Relaxed structures: WMoS4

In WMoS4, every W atom was replaced by Nb or Hf. Each began in the structure of WMoS4, and the atoms and the lattice relaxed within its symmetry.

HfMoS4 (Pm), held on the lattice of WMoS4, relaxed in PBE+D3(BJ) (GPAW):
{"group": "Pm", "cell": {"a": 5.465, "b": 3.155, "c": 6.278, "beta": 106.87}, "sites": [["Hf", "1b", 0.512, 0.5, 0.0022], ["Mo", "1a", 0.9977, 0, 0.9999], ["S", "1a", 0.581, 0, 0.7212], ["S", "1a", 0.7691, 0, 0.2794], ["S", "1b", 0.0668, 0.5, 0.7379], ["S", "1b", 0.2414, 0.5, 0.2634]]}
